Crystal record: GaBPAs (P3m1)

The starting structure is that of BP (P6_3mc), with half of the P replaced by As and half of the B replaced by Ga in one ordered arrangement.

VASP relaxed the cell in r2SCAN, with PBE PAW potentials (B, P, Ga_d, As), a 520 eV cutoff, Gaussian smearing of 0.1 eV. A copy was also relaxed with PBEsol (VASP), the machine-learned potential PET-MAD-S 1.6 and LDA (GPAW).

Computing times, on virtual CPUs of a shared AMD EPYC server
Method | k-points | One run
r2SCAN (VASP) | 12×12×6 | not given
PBEsol (VASP) | 12×12×6 | not given
LDA (GPAW) | 12×12×6 | 47 s on 2 CPUs
r2SCAN+D4 (VASP) | 12×12×6 | not given
PET-MAD-S 1.6 | n/a | under 1 s on 1 CPU
One run is the wall time to compute the 4-atom cell from scratch, at fixed geometry with those k-points, plus any analysis of its bands, orbitals and charges, which differs between methods.

The formation energy's elemental references include orthorhombic P. The density of states is a broadened average over interpolated bands, and can be 20% or more from the value at the Fermi level itself.

The crystal is trigonal, P3m1 (No. 156), with a = 3.583 Å, c = 6.075 Å. Its sites are B 1b (1/3, 2/3, 0.003); P 1a (0, 0, 0.102); Ga 1a (0, 0, 0.486); As 1b (1/3, 2/3, 0.660).

Property | Method and value
Band gap (eV) | r2SCAN gives 0.08, PBEsol gives 0.00, LDA gives 0.00
Formation energy (eV/atom) | r2SCAN gives −0.049, PBEsol gives 0.030, PET-MAD-S 1.6 gives −0.060
Volume per atom (Å³) | r2SCAN gives 16.88, PBEsol gives 16.65, PET-MAD-S 1.6 gives 16.79, LDA gives 16.43
Bulk modulus (GPa) | PET-MAD-S 1.6 gives 98
Density of states at E_F (states/eV per atom) | PBEsol gives 0.12, LDA gives 0.12
Highest phonon at Γ (cm⁻¹) | PBEsol gives 639, PET-MAD-S 1.6 gives 664

At 0 K, PBEsol finds no imaginary vibration at the zone centre.